Relaxed structures: InGa4P5

In InGa4P5, one Ga atom in 12 was replaced by Zn, Sn or Hg. All runs used one cell of 30 atoms, in which the atoms and the lattice relaxed.

InGa4P5 (I-4), relaxed in HSE06:
{"group": "I-4", "cell": {"a": 8.771, "c": 5.553}, "sites": [["Ga", "8g", 0.0995, 0.3036, 0.9992], ["In", "2b", 0, 0, 0.5], ["P", "2c", 0, 0.5, 0.25], ["P", "8g", 0.1058, 0.7908, 0.766]]}

Zn substituting for Ga in InGa4P5 (I-4), 1 in 12, relaxed in r2SCAN:
30
Lattice="-8.7537 0.013 0.0028 0.013 -8.7789 0.0021 4.3807 -4.3979 8.2762" pbc="T T T"
Ga -6.063 -7.891 0.012
Ga -0.854 -6.099 0.008
In -4.38 -4.4 0.02
Ga -7.9 -2.662 0.007
Ga -2.655 -0.87 0.004
P -1.805 -7.852 1.293
P -6.918 -0.92 1.286
P 0.009 -4.387 1.388
P -5.303 -6.23 1.485
P -3.459 -2.537 1.478
Ga -3.496 -7.046 2.734
Ga -1.713 -3.52 2.743
In 0.028 -8.776 2.781
Zn -7.03 -5.257 2.759
Ga -5.256 -1.713 2.777
P -2.534 -5.32 4.047
P -6.218 -3.445 4.036
P -4.363 -8.758 4.145
P -0.918 -10.629 4.233
P 0.947 -6.937 4.231
Ga 0.901 -11.448 5.507
Ga -2.645 -9.65 5.526
Ga 2.649 -7.911 5.522
Ga -0.85 -6.135 5.505
In -4.386 -4.367 5.498
P 1.846 -9.715 6.818
P -1.833 -7.848 6.819
P 0.008 -4.398 6.887
P -3.428 -11.325 6.999
P 3.453 -6.225 6.978

Zn substituting for Ga in InGa4P5 (I-4), 1 in 12, relaxed in PBEsol:
30
Lattice="-8.728 0.0119 0.0021 0.0119 -8.7517 0.0017 4.3679 -4.3834 8.2452" pbc="T T T"
Ga -6.045 -7.866 0.012
Ga -0.853 -6.078 0.01
In -4.367 -4.389 0.02
Ga -7.877 -2.656 0.008
Ga -2.648 -0.868 0.003
P -1.799 -7.828 1.289
P -6.898 -0.918 1.281
P 0.015 -4.377 1.388
P -5.294 -6.207 1.484
P -3.451 -2.532 1.471
Ga -3.486 -7.024 2.724
Zn -7.011 -5.24 2.747
Ga -1.708 -3.51 2.731
In 0.027 -8.749 2.772
Ga -5.242 -1.708 2.769
P -2.528 -5.303 4.033
P -6.202 -3.444 4.015
P -4.351 -8.731 4.128
P -0.916 -10.596 4.215
P 0.946 -6.909 4.207
Ga 0.9 -11.413 5.486
Ga -2.639 -9.62 5.504
Ga 2.64 -7.885 5.499
Ga -0.848 -6.117 5.483
In -4.374 -4.352 5.477
P 1.839 -9.684 6.792
P -1.826 -7.824 6.794
P 0.008 -4.384 6.86
P -3.42 -11.291 6.972
P 3.444 -6.204 6.95

Zn substituting for Ga in InGa4P5 (I-4), 1 in 12, relaxed in HSE06:
30
Lattice="-8.7568 0.0177 0.0063 0.0178 -8.7803 -0.0005 4.3813 -4.3985 8.3253" pbc="T T T"
Ga -6.057 -7.89 0.008
Ga -0.851 -6.1 0.006
In -4.378 -4.4 0.018
Ga -7.903 -2.657 0.007
Ga -2.655 -0.869 0.004
P -1.797 -7.854 1.305
P -6.925 -0.912 1.3
P 0.003 -4.381 1.391
P -5.294 -6.228 1.483
P -3.463 -2.539 1.484
In 0.033 -8.778 2.794
Ga -3.493 -7.044 2.75
Zn -7.028 -5.257 2.777
Ga -1.714 -3.519 2.761
Ga -5.258 -1.71 2.795
P -2.539 -5.315 4.078
P -6.215 -3.437 4.074
P -4.361 -8.755 4.171
P -0.912 -10.624 4.253
P 0.942 -6.948 4.259
Ga 0.908 -11.446 5.539
Ga -0.851 -6.138 5.54
In -4.386 -4.362 5.534
Ga -2.642 -9.648 5.558
Ga 2.651 -7.916 5.553
P 1.845 -9.712 6.864
P -1.83 -7.849 6.868
P 0.008 -4.398 6.928
P -3.429 -11.326 7.038
P 3.456 -6.22 7.012

Sn substituting for Ga in InGa4P5 (I-4), 1 in 12, relaxed in r2SCAN:
30
Lattice="-8.8023 0.0461 -0.0073 0.046 -8.8376 0.0564 4.4308 -4.4951 8.4138" pbc="T T T"
Ga -2.663 -0.859 0.011
P -0.113 -4.324 1.312
P -6.946 -0.889 1.298
P -1.764 -7.91 1.37
P -5.159 -6.296 1.457
P -3.466 -2.533 1.502
In 0.035 -8.918 2.85
Sn -7.094 -5.317 2.8
Ga -1.767 -3.53 2.825
Ga -5.265 -1.681 2.769
Ga -3.432 -7.12 2.853
P -2.502 -5.366 4.139
P -6.179 -3.377 4.165
P -4.336 -8.829 4.251
P -0.885 -10.73 4.367
P 0.943 -7.159 4.455
In -4.357 -4.426 5.611
Ga 0.912 -11.557 5.67
Ga -2.627 -9.744 5.655
Ga 2.752 -8.051 5.691
Ga -0.861 -6.198 5.656
P 1.907 -9.849 6.969
P -1.815 -7.936 6.955
P 0.046 -4.471 7.011
P 3.5 -6.303 7.102
P -3.387 -11.419 7.162
Ga -1.649 -12.438 8.435
Ga 3.565 -10.674 8.429
In 0.066 -8.858 8.408
Ga -3.503 -7.081 8.376

Sn substituting for Ga in InGa4P5 (I-4), 1 in 12, relaxed in PBEsol:
30
Lattice="-8.7992 0.0435 0.0033 0.0434 -8.8145 0.0146 4.4182 -4.4428 8.327" pbc="T T T"
Ga -2.669 -0.865 0.009
P -1.779 -7.889 1.315
P -0.114 -4.335 1.306
P -6.95 -0.894 1.292
P -5.164 -6.287 1.412
P -3.475 -2.528 1.491
In 0.035 -8.875 2.771
Ga -3.431 -7.092 2.8
Sn -7.058 -5.269 2.767
Ga -1.767 -3.508 2.798
Ga -5.262 -1.659 2.754
P -2.526 -5.334 4.089
P -4.344 -8.786 4.184
P -6.182 -3.337 4.154
P -0.895 -10.675 4.283
P 0.919 -7.104 4.361
Ga 0.898 -11.491 5.581
Ga -2.631 -9.692 5.569
Ga 2.745 -7.983 5.591
Ga -0.874 -6.149 5.579
In -4.356 -4.392 5.571
P 1.889 -9.774 6.863
P -1.823 -7.891 6.869
P 0.031 -4.433 6.936
P 3.485 -6.262 7.03
P -3.402 -11.358 7.061
Ga -1.661 -12.375 8.31
Ga 3.553 -10.606 8.31
In 0.061 -8.794 8.306
Ga -3.503 -7.044 8.296

Sn substituting for Ga in InGa4P5 (I-4), 1 in 12, relaxed in HSE06:
30
Lattice="-8.796 0.0362 -0.011 0.0361 -8.8461 0.053 4.4261 -4.491 8.4398" pbc="T T T"
Ga -2.659 -0.864 0.015
P -0.104 -4.334 1.315
P -6.948 -0.894 1.303
P -1.772 -7.922 1.381
P -5.173 -6.293 1.451
P -3.464 -2.55 1.5
Sn -7.095 -5.329 2.805
Ga -1.76 -3.536 2.833
Ga -5.263 -1.692 2.776
In 0.028 -8.92 2.858
Ga -3.445 -7.121 2.86
P -2.51 -5.368 4.153
P -6.179 -3.399 4.171
P -4.343 -8.843 4.255
P -0.888 -10.733 4.367
P 0.937 -7.161 4.454
In -4.361 -4.435 5.623
Ga 0.902 -11.564 5.686
Ga -2.631 -9.752 5.665
Ga 2.743 -8.055 5.707
Ga -0.863 -6.201 5.671
P 1.893 -9.852 6.993
P -1.81 -7.946 6.974
P 0.044 -4.473 7.035
P 3.497 -6.299 7.116
P -3.403 -11.438 7.165
In 0.062 -8.861 8.433
Ga -3.5 -7.085 8.398
Ga -1.666 -12.446 8.456
Ga 3.553 -10.682 8.457

Hg substituting for Ga in InGa4P5 (I-4), 1 in 12, relaxed in r2SCAN:
30
Lattice="-8.7946 0.0231 0.0004 0.0231 -8.8284 0.0017 4.4084 -4.4274 8.3204" pbc="T T T"
In -4.387 -4.393 0.008
Ga -2.666 -0.869 0.003
P -1.777 -7.911 1.302
P -0.094 -4.353 1.325
P -6.948 -0.916 1.283
P -5.207 -6.314 1.419
P -3.495 -2.53 1.488
In 0.036 -8.873 2.788
Ga -3.455 -7.094 2.753
Hg -7.065 -5.287 2.754
Ga -1.761 -3.527 2.763
Ga -5.274 -1.67 2.785
P -2.535 -5.348 4.07
P -6.203 -3.35 4.126
P -4.358 -8.784 4.169
P -0.925 -10.705 4.259
P 0.918 -7.095 4.328
Ga -0.862 -6.181 5.546
In -4.381 -4.373 5.534
Ga 0.896 -11.497 5.554
Ga -2.647 -9.7 5.556
Ga 2.694 -7.975 5.575
P 1.867 -9.775 6.866
P -1.846 -7.897 6.867
P 0.023 -4.44 6.909
P -3.415 -11.377 7.045
P 3.47 -6.244 7
Ga -1.662 -12.379 8.307
Ga 3.55 -10.58 8.317
Ga -3.54 -7.068 8.302

Hg substituting for Ga in InGa4P5 (I-4), 1 in 12, relaxed in PBEsol:
30
Lattice="-8.7675 0.0215 0.0001 0.0215 -8.8 0.0011 4.3944 -4.4118 8.2892" pbc="T T T"
In -4.373 -4.38 0.007
Ga -2.659 -0.868 0.003
P -1.772 -7.887 1.298
P -0.087 -4.345 1.326
P -6.928 -0.914 1.278
P -5.2 -6.288 1.419
P -3.486 -2.523 1.481
Ga -3.446 -7.07 2.742
Hg -7.043 -5.269 2.745
In 0.034 -8.846 2.778
Ga -1.756 -3.516 2.75
Ga -5.26 -1.664 2.776
P -2.53 -5.33 4.056
P -6.186 -3.349 4.105
P -0.924 -10.671 4.241
P -4.346 -8.755 4.152
P 0.916 -7.065 4.302
Ga 0.893 -11.46 5.533
Ga -2.64 -9.67 5.533
Ga -0.86 -6.161 5.524
In -4.367 -4.357 5.513
Ga 2.685 -7.947 5.552
P 1.859 -9.742 6.839
P -1.839 -7.872 6.841
P 0.023 -4.425 6.883
P -3.407 -11.341 7.018
P 3.46 -6.221 6.972
Ga -1.657 -12.337 8.275
Ga 3.537 -10.545 8.287
Ga -3.53 -7.047 8.272
